Relaxed structures: SnMoS4

A uniaxial stress strained SnMoS4 along [010]. Positive strain is tensile. Indices refer to the conventional cell of the ordered crystal (Cm). The atoms and the rest of the lattice relaxed, so that the only stress is the imposed one.

SnMoS4 (Cm), -0.8% uniaxial strain along [010], relaxed in PBE+D3(BJ) (VASP):
{"group": "Cm", "cell": {"a": 11.428, "b": 3.328, "c": 6.264, "beta": 100.71}, "sites": [["Mo", "2a", 0.4942, 0.5, 0.992], ["S", "2a", 0.1329, 0.5, 0.1801], ["S", "2a", 0.1396, 0, 0.7545], ["S", "2a", 0.3621, 0.5, 0.651], ["S", "2a", 0.3636, 0, 0.0926], ["Sn", "2a", 0.0056, 0.5, 0.4958]]}

SnMoS4 (Cm), +0.8% uniaxial strain along [010], relaxed in PBE+D3(BJ) (VASP):
{"group": "Cm", "cell": {"a": 11.38, "b": 3.382, "c": 6.239, "beta": 100.46}, "sites": [["Mo", "2a", 0.4939, 0.5, 0.9927], ["S", "2a", 0.1326, 0.5, 0.1781], ["S", "2a", 0.1397, 0, 0.7536], ["S", "2a", 0.3621, 0.5, 0.6517], ["S", "2a", 0.3638, 0, 0.0924], ["Sn", "2a", 0.0059, 0.5, 0.4976]]}

SnMoS4 (Cm), +1.6% uniaxial strain along [010], relaxed in PBE+D3(BJ) (VASP):
{"group": "Cm", "cell": {"a": 11.36, "b": 3.408, "c": 6.228, "beta": 100.33}, "sites": [["Mo", "2a", 0.4938, 0.5, 0.9931], ["S", "2a", 0.1325, 0.5, 0.177], ["S", "2a", 0.1397, 0, 0.7532], ["S", "2a", 0.362, 0.5, 0.6523], ["S", "2a", 0.3639, 0, 0.0924], ["Sn", "2a", 0.006, 0.5, 0.498]]}

SnMoS4 (Cm), +1.6% uniaxial strain along [010], other dimensions held, relaxed in PBE+D3(BJ) (VASP):
{"group": "Cm", "cell": {"a": 11.404, "b": 3.408, "c": 6.252, "beta": 100.55}, "sites": [["Mo", "2a", 0.4937, 0.5, 0.9924], ["S", "2a", 0.132, 0.5, 0.1772], ["S", "2a", 0.1393, 0, 0.7545], ["S", "2a", 0.3624, 0.5, 0.6521], ["S", "2a", 0.3644, 0, 0.0915], ["Sn", "2a", 0.0062, 0.5, 0.4983]]}
